Relaxed structures: TiO2

In TiO2, every Ti atom was replaced by Zr, Sn or Hf. Each began in the structure of TiO2, and the atoms and the lattice relaxed within its symmetry.

TiO2 (P42/mnm), relaxed in WC (GPAW):
{"group": "P4_2/mnm", "cell": {"a": 4.597, "c": 2.947}, "sites": [["O", "4g", 0.1957, 0.8043, 0], ["Ti", "2b", 0, 0, 0.5]]}

ZrO2 (P42/mnm), relaxed in WC (GPAW):
{"group": "P4_2/mnm", "cell": {"a": 4.841, "c": 3.234}, "sites": [["O", "4g", 0.1944, 0.8056, 0], ["Zr", "2b", 0, 0, 0.5]]}

SnO2 (P42/mnm), held on the lattice of TiO2, relaxed in PBEsol (VASP):
{"group": "P4_2/mnm", "cell": {"a": 4.594, "c": 2.943}, "sites": [["O", "4g", 0.1997, 0.8003, 0], ["Sn", "2b", 0, 0, 0.5]]}

SnO2 (P42/mnm), held on the lattice of TiO2, relaxed in WC (GPAW):
{"group": "P4_2/mnm", "cell": {"a": 4.597, "c": 2.947}, "sites": [["O", "4g", 0.1994, 0.8006, 0], ["Sn", "2b", 0, 0, 0.5]]}
